Relaxed structures: WMoRuIr

One point defect at a time was put into WMoRuIr: Ru-on-Mo antisite; Ir vacancy. The perfect cell has 32 atoms. Its lattice was held, and the atoms relaxed.

WMoRuIr (Pmmm), relaxed in PBEsol:
{"group": "Pmmm", "cell": {"a": 3.85, "b": 3.882, "c": 3.888}, "sites": [["Ir", "1f", 0.5, 0.5, 0], ["Mo", "1g", 0, 0.5, 0.5], ["Ru", "1d", 0.5, 0, 0.5], ["W", "1a", 0, 0, 0]]}

A neutral Ru-on-Mo antisite in WMoRuIr (Pmmm), 32-atom cell, relaxed in r2SCAN:
{"group": "Fmmm", "cell": {"a": 7.827, "b": 15.425, "c": 15.615}, "sites": [["Ir", "16k", 0.25, 0.1247, 0.25], ["Ir", "16o", 0.2479, 0.1243, 0.5], ["Mo", "4a", 0, 0, 0], ["Mo", "8c", 0, 0.25, 0.25], ["Mo", "8h", 0, 0.2467, 0], ["Mo", "8i", 0, 0, 0.2506], ["Ru", "4b", 0, 0, 0.5], ["Ru", "16m", 0, 0.124, 0.3758], ["Ru", "16m", 0, 0.1246, 0.1248], ["W", "16j", 0.25, 0.25, 0.1254], ["W", "16n", 0.2438, 0, 0.3763]]}

A neutral Ru-on-Mo antisite in WMoRuIr (Pmmm), 32-atom cell, relaxed in PBEsol:
{"group": "Fmmm", "cell": {"a": 7.777, "b": 15.399, "c": 15.529}, "sites": [["Ir", "16k", 0.25, 0.1247, 0.25], ["Ir", "16o", 0.2483, 0.1245, 0.5], ["Mo", "4a", 0, 0, 0], ["Mo", "8c", 0, 0.25, 0.25], ["Mo", "8h", 0, 0.2472, 0], ["Mo", "8i", 0, 0, 0.2503], ["Ru", "4b", 0, 0, 0.5], ["Ru", "16m", 0, 0.1242, 0.3757], ["Ru", "16m", 0, 0.1246, 0.1248], ["W", "16j", 0.25, 0.25, 0.1253], ["W", "16n", 0.2446, 0, 0.3762]]}

A neutral Ir vacancy in WMoRuIr (Pmmm), 32-atom cell, relaxed in r2SCAN:
{"group": "Fmmm", "cell": {"a": 7.827, "b": 15.425, "c": 15.615}, "sites": [["Ir", "4b", 0, 0, 0.5], ["Ir", "8c", 0, 0.25, 0.25], ["Ir", "8h", 0, 0.2497, 0], ["Ir", "8i", 0, 0, 0.2516], ["Mo", "16k", 0.25, 0.1257, 0.25], ["Mo", "16o", 0.2492, 0.1231, 0], ["Ru", "16j", 0.25, 0.25, 0.1249], ["Ru", "16n", 0.2457, 0, 0.1235], ["W", "16m", 0, 0.124, 0.1263], ["W", "16m", 0, 0.1256, 0.3762]]}

A neutral Ir vacancy in WMoRuIr (Pmmm), 32-atom cell, relaxed in PBEsol:
{"group": "Fmmm", "cell": {"a": 7.777, "b": 15.399, "c": 15.529}, "sites": [["Ir", "4b", 0, 0, 0.5], ["Ir", "8c", 0, 0.25, 0.25], ["Ir", "8h", 0, 0.2495, 0.5], ["Ir", "8i", 0, 0, 0.2513], ["Mo", "16k", 0.25, 0.1256, 0.25], ["Mo", "16o", 0.2483, 0.1227, 0], ["Ru", "16j", 0.25, 0.25, 0.1248], ["Ru", "16n", 0.2461, 0, 0.1237], ["W", "16m", 0, 0.124, 0.1259], ["W", "16m", 0, 0.1254, 0.3761]]}
